Relaxed structures: Zr2GaC

In Zr2GaC, every Ga atom was replaced by Al, Zn or Ge. Each began in the structure of Zr2GaC, and the atoms and the lattice relaxed within its symmetry.

Zr2GaC (R-3m), relaxed in vdW-DF3-opt1 (Quantum ESPRESSO):
{"group": "R-3m", "cell": {"a": 3.309, "c": 20.916}, "sites": [["C", "3b", 0, 0, 0.5], ["Ga", "3a", 0, 0, 0], ["Zr", "6c", 0, 0, 0.2272]]}

Zr2GaC (R-3m), relaxed in LDA (GPAW):
{"group": "R-3m", "cell": {"a": 3.27, "c": 20.726}, "sites": [["C", "3b", 0, 0, 0.5], ["Ga", "3a", 0, 0, 0], ["Zr", "6c", 0, 0, 0.2271]]}

Zr2AlC (R-3m), relaxed in vdW-DF3-opt1 (Quantum ESPRESSO):
{"group": "R-3m", "cell": {"a": 3.3, "c": 21.656}, "sites": [["Al", "3a", 0, 0, 0], ["C", "3b", 0, 0, 0.5], ["Zr", "6c", 0, 0, 0.225]]}

Zr2AlC (R-3m), relaxed in LDA (GPAW):
{"group": "R-3m", "cell": {"a": 3.26, "c": 21.482}, "sites": [["Al", "3a", 0, 0, 0], ["C", "3b", 0, 0, 0.5], ["Zr", "6c", 0, 0, 0.2248]]}

Zr2ZnC (R-3m), relaxed in PBEsol (our DFT code):
{"group": "R-3m", "cell": {"a": 3.29, "c": 20.798}, "sites": [["C", "3b", 0, 0, 0.5], ["Zn", "3a", 0, 0, 0], ["Zr", "6c", 0, 0, 0.2277]]}

Zr2ZnC (R-3m), relaxed in vdW-DF3-opt1 (Quantum ESPRESSO):
{"group": "R-3m", "cell": {"a": 3.304, "c": 20.66}, "sites": [["C", "3b", 0, 0, 0.5], ["Zn", "3a", 0, 0, 0], ["Zr", "6c", 0, 0, 0.2284]]}

Zr2ZnC (R-3m), relaxed in LDA (GPAW):
{"group": "R-3m", "cell": {"a": 3.265, "c": 20.386}, "sites": [["C", "3b", 0, 0, 0.5], ["Zn", "3a", 0, 0, 0], ["Zr", "6c", 0, 0, 0.2285]]}

Zr2GeC (R-3m), relaxed in PBEsol (our DFT code):
{"group": "R-3m", "cell": {"a": 3.309, "c": 20.409}, "sites": [["C", "3b", 0, 0, 0.5], ["Ge", "3a", 0, 0, 0], ["Zr", "6c", 0, 0, 0.2288]]}

Zr2GeC (R-3m), relaxed in vdW-DF3-opt1 (Quantum ESPRESSO):
{"group": "R-3m", "cell": {"a": 3.331, "c": 20.269}, "sites": [["C", "3b", 0, 0, 0.5], ["Ge", "3a", 0, 0, 0], ["Zr", "6c", 0, 0, 0.2294]]}

Zr2GeC (R-3m), relaxed in LDA (GPAW):
{"group": "R-3m", "cell": {"a": 3.283, "c": 20.199}, "sites": [["C", "3b", 0, 0, 0.5], ["Ge", "3a", 0, 0, 0], ["Zr", "6c", 0, 0, 0.229]]}

Zr2AlC (R-3m), held on the lattice of Zr2GaC, relaxed in r2SCAN (our DFT code):
{"group": "R-3m", "cell": {"a": 3.331, "c": 21.055}, "sites": [["Al", "3a", 0, 0, 0], ["C", "3b", 0, 0, 0.5], ["Zr", "6c", 0, 0, 0.2262]]}

Zr2AlC (R-3m), held on the lattice of Zr2GaC, relaxed in PBEsol (our DFT code):
{"group": "R-3m", "cell": {"a": 3.297, "c": 20.965}, "sites": [["Al", "3a", 0, 0, 0], ["C", "3b", 0, 0, 0.5], ["Zr", "6c", 0, 0, 0.226]]}

Zr2AlC (R-3m), held on the lattice of Zr2GaC, relaxed in vdW-DF3-opt1 (Quantum ESPRESSO):
{"group": "R-3m", "cell": {"a": 3.309, "c": 20.917}, "sites": [["Al", "3a", 0, 0, 0], ["C", "3b", 0, 0, 0.5], ["Zr", "6c", 0, 0, 0.2263]]}

Zr2AlC (R-3m), held on the lattice of Zr2GaC, relaxed in LDA (GPAW):
{"group": "R-3m", "cell": {"a": 3.27, "c": 20.725}, "sites": [["Al", "3a", 0, 0, 0], ["C", "3b", 0, 0, 0.5], ["Zr", "6c", 0, 0, 0.2262]]}
